Relaxed structures: TiO2

The amount of F in TiO2 was varied, by putting it in place of one O atom (3-fold site) in cells of 24 and 12 atoms. In each cell the atoms and the lattice relaxed.

TiO2 (Pnma), relaxed in PBEsol (Quantum ESPRESSO):
{"group": "Pnma", "cell": {"a": 5.896, "b": 3.712, "c": 9.011}, "sites": [["O", "4c", 0.0424, 0.25, 0.4185], ["O", "4c", 0.2477, 0.25, 0.7383], ["Ti", "4c", 0.0073, 0.75, 0.3645]]}

F substituting for O (3-fold site) in TiO2 (Pnma), 6.25% F, spin-polarized, relaxed in PBEsol (Quantum ESPRESSO):
24
Lattice="-5.9695 -3.8059 -0.0022 5.9695 -3.8059 0.0022 0.0038 -3.8059 8.8548" pbc="T T T"
O -2.975 -2.898 0.695
O 2.994 -2.811 0.697
Ti 3 -4.757 1.214
Ti -2.97 -4.757 1.292
O 1.534 -4.757 2.234
O 4.484 -4.757 2.207
O -4.406 -4.757 2.319
O -1.515 -4.757 2.291
Ti 0 -8.563 3.263
Ti 0.029 -4.757 3.263
O 0.01 -6.66 3.661
O 0.01 -2.854 3.661
O -0.015 -8.563 5.197
O 0.005 -4.757 5.198
Ti -0.01 -6.66 5.609
Ti -0.01 -2.854 5.609
O -4.492 -6.666 6.645
O -1.519 -6.668 6.615
O 1.477 -6.655 6.647
O 4.45 -6.653 6.617
Ti 2.974 -6.756 7.617
Ti -2.995 -6.565 7.615
F -2.995 -8.563 8.017
O 2.979 -8.563 8.074

F substituting for O (3-fold site) in TiO2 (Pnma), 12.5% F, spin-polarized, relaxed in PBEsol (Quantum ESPRESSO):
12
Lattice="0 -3.8264 0 -5.9747 0 -0.0016 -0.0025 0 -8.9237" pbc="T T T"
O -2.985 -2.87 -8.26
Ti -2.985 -0.957 -7.617
O -4.429 -0.957 -6.609
O -1.542 -0.957 -6.607
Ti -5.973 -0.957 -5.606
O -5.973 -2.87 -5.238
O -5.975 -0.957 -3.69
Ti -0.004 -2.87 -3.292
O -1.512 -2.87 -2.264
O -4.483 -2.87 -2.245
Ti -2.992 -2.87 -1.279
F -2.984 -0.957 -0.847
